Relaxed structures: Al4NP3

In Al4NP3, one Al atom in 16 (site 3 of 4) was replaced by Ge or Sn. All runs used one cell of 32 atoms, in which the atoms and the lattice relaxed.

Al4NP3 (Cm), relaxed in HSE06:
{"group": "Cm", "cell": {"a": 12.189, "b": 3.667, "c": 6.36, "beta": 100.67}, "sites": [["Al", "2a", 0.0289, 0.5, 0.5082], ["Al", "2a", 0.2362, 0, 0.7066], ["Al", "2a", 0.2437, 0.5, 0.2922], ["Al", "2a", 0.4924, 0.5, 0.9996], ["N", "2a", 0.1883, 0.5, 0.5601], ["P", "2a", 0.1877, 0, 0.0622], ["P", "2a", 0.4313, 0, 0.792], ["P", "2a", 0.4415, 0.5, 0.3291]]}

Ge substituting for Al (site 3 of 4) in Al4NP3 (Cm), 1 in 16, relaxed in r2SCAN:
32
Lattice="4.9407 -1.837 6.232 6.0872 5.5098 -0.0392 -1.1593 7.3603 6.2846" pbc="T T T"
Al 2.631 1.839 1.809
P 4.997 5.512 2.025
Al 5.853 3.68 3.16
Al 5.842 7.334 3.164
N 1.641 1.849 3.493
N 7.741 3.678 3.463
N 1.637 5.5 3.512
Al 8.145 5.522 4.342
Al 2.058 3.661 4.389
Al 2.042 7.329 4.418
P 4.332 -0.008 4.942
P 4.339 3.687 4.949
P 4.327 7.358 4.944
Al 4.853 1.837 6.202
Al 10.941 3.669 6.194
Al 4.823 5.529 6.243
Al 4.817 9.182 6.255
P 7.158 1.85 6.612
P 7.154 5.509 6.616
P 7.152 9.198 6.624
P 1.065 7.349 6.657
Ge 7.611 7.35 7.997
Al 7.576 3.664 8.076
Al 1.487 5.535 8.121
P 3.868 1.845 8.283
P 3.847 5.521 8.313
P 3.835 9.203 8.321
Al 4.687 7.364 9.437
Al 4.692 3.693 9.45
N 6.587 7.361 9.733
Al 6.986 9.221 10.651
P 9.271 9.186 11.194

Ge substituting for Al (site 3 of 4) in Al4NP3 (Cm), 1 in 16, relaxed in PBEsol:
32
Lattice="4.9318 -1.8349 6.2214 6.079 5.5021 -0.0418 -1.1522 7.3408 6.2666" pbc="T T T"
Al 2.623 1.834 1.809
P 4.987 5.499 2.021
Al 5.849 3.674 3.156
Al 5.837 7.318 3.159
N 1.644 1.844 3.496
N 7.733 3.68 3.468
N 1.64 5.481 3.511
Al 8.134 5.517 4.324
Al 2.052 3.653 4.371
Al 2.039 7.31 4.387
P 4.329 -0.009 4.923
P 4.33 3.681 4.932
P 4.32 7.343 4.926
Al 4.842 1.833 6.189
Al 10.925 3.666 6.182
Al 4.815 5.518 6.23
Al 4.808 9.163 6.242
P 7.151 1.844 6.593
P 7.151 5.49 6.604
P 1.077 7.333 6.631
P 7.146 9.188 6.608
Ge 7.603 7.338 7.971
Al 7.564 3.649 8.066
Al 1.486 5.528 8.108
P 3.855 1.835 8.272
P 3.839 5.503 8.299
P 3.827 9.18 8.307
Al 4.688 3.68 9.435
Al 4.696 7.343 9.409
N 6.599 7.34 9.695
Al 6.976 9.202 10.61
P 9.256 9.165 11.164

Ge substituting for Al (site 3 of 4) in Al4NP3 (Cm), 1 in 16, relaxed in HSE06:
32
Lattice="4.9372 -1.8386 6.2295 6.0847 5.518 -0.0396 -1.1403 7.3502 6.2629" pbc="T T T"
Al 2.629 1.837 1.808
P 4.999 5.513 2.026
Al 5.855 3.683 3.16
Al 5.848 7.336 3.16
N 1.646 1.845 3.489
N 7.737 3.692 3.468
N 1.646 5.495 3.5
Al 8.148 5.533 4.327
Al 2.059 3.659 4.367
Al 2.053 7.321 4.386
P 4.339 -0.007 4.937
P 4.338 3.688 4.942
P 4.335 7.357 4.934
Al 4.853 1.839 6.197
Al 10.937 3.679 6.192
Al 4.827 5.528 6.234
Al 4.824 9.181 6.241
P 7.153 1.847 6.605
P 7.157 5.508 6.615
P 1.083 7.342 6.634
P 7.156 9.2 6.614
Ge 7.615 7.355 7.979
Al 7.578 3.658 8.069
Al 1.498 5.533 8.105
P 3.864 1.835 8.281
P 3.855 5.51 8.303
P 3.85 9.195 8.308
Al 4.702 3.684 9.439
Al 4.711 7.354 9.411
N 6.613 7.352 9.688
Al 6.998 9.226 10.616
P 9.28 9.184 11.176

Sn substituting for Al (site 3 of 4) in Al4NP3 (Cm), 1 in 16, relaxed in r2SCAN:
32
Lattice="4.9618 -1.8429 6.2553 6.1272 5.5318 -0.0491 -1.1743 7.3868 6.3169" pbc="T T T"
Al 2.654 1.838 1.821
P 5.021 5.537 2.025
Al 5.88 3.693 3.156
Al 5.903 7.339 3.182
N 1.663 1.83 3.506
N 7.776 3.678 3.452
N 1.659 5.563 3.527
Al 8.186 5.517 4.329
Al 2.068 3.686 4.379
Al 2.043 7.385 4.479
P 4.324 -0.011 4.985
P 4.35 3.689 4.951
P 4.351 7.393 4.954
Al 4.927 1.845 6.204
Al 10.997 3.678 6.214
Al 4.81 5.54 6.248
Al 4.822 9.233 6.261
P 7.145 5.426 6.54
P 7.161 9.334 6.547
P 7.223 1.853 6.656
P 1.051 7.381 6.713
Sn 7.679 7.373 8.015
Al 7.61 3.687 8.109
Al 1.479 5.555 8.156
P 4.044 1.857 8.326
P 3.854 5.548 8.342
P 3.859 9.227 8.35
Al 4.734 3.739 9.501
Al 4.663 7.389 9.523
N 6.531 7.394 9.922
Al 6.998 9.245 10.725
P 9.306 9.233 11.214

Sn substituting for Al (site 3 of 4) in Al4NP3 (Cm), 1 in 16, relaxed in PBEsol:
32
Lattice="4.9504 -1.8418 6.2323 6.1161 5.522 -0.0532 -1.18 7.3775 6.2988" pbc="T T T"
Al 2.645 1.835 1.821
P 5.005 5.525 2.018
Al 5.871 3.687 3.148
Al 5.892 7.323 3.174
N 7.764 3.673 3.448
N 1.662 1.828 3.506
N 1.656 5.552 3.526
Al 8.166 5.509 4.302
Al 2.052 3.679 4.352
Al 2.03 7.37 4.451
P 4.332 3.683 4.928
P 4.335 7.383 4.93
P 4.315 -0.015 4.961
Al 4.916 1.841 6.179
Al 10.977 3.667 6.188
Al 4.789 5.532 6.228
Al 4.799 9.219 6.243
P 7.128 5.408 6.516
P 7.141 9.332 6.52
P 7.215 1.848 6.626
P 1.05 7.372 6.687
Sn 7.662 7.365 7.973
Al 7.589 3.675 8.087
Al 1.467 5.553 8.139
P 4.03 1.852 8.302
P 3.835 5.539 8.319
P 3.837 9.214 8.332
Al 4.72 3.735 9.476
Al 4.658 7.376 9.49
N 6.532 7.379 9.872
Al 6.971 9.235 10.672
P 9.274 9.217 11.169

Sn substituting for Al (site 3 of 4) in Al4NP3 (Cm), 1 in 16, relaxed in HSE06:
32
Lattice="4.9592 -1.8456 6.2504 6.12 5.5378 -0.0466 -1.1593 7.3824 6.2962" pbc="T T T"
Al 2.651 1.837 1.823
P 5.019 5.537 2.029
Al 5.878 3.694 3.159
Al 5.904 7.339 3.183
N 1.666 1.827 3.504
N 7.768 3.687 3.458
N 1.665 5.56 3.516
Al 8.184 5.525 4.317
Al 2.066 3.685 4.355
Al 2.048 7.378 4.45
P 4.346 3.689 4.946
P 4.354 7.393 4.947
P 4.33 -0.011 4.981
Al 4.926 1.847 6.201
Al 10.99 3.683 6.213
Al 4.81 5.54 6.24
Al 4.82 9.235 6.248
P 7.143 5.426 6.543
P 7.156 9.34 6.539
P 7.218 1.848 6.645
P 1.065 7.38 6.691
Sn 7.678 7.383 7.988
Al 7.609 3.678 8.101
Al 1.486 5.559 8.141
P 4.035 1.849 8.325
P 3.858 5.541 8.332
P 3.868 9.223 8.339
Al 4.742 3.735 9.49
Al 4.685 7.382 9.498
N 6.56 7.385 9.866
Al 7.004 9.252 10.687
P 9.307 9.234 11.198
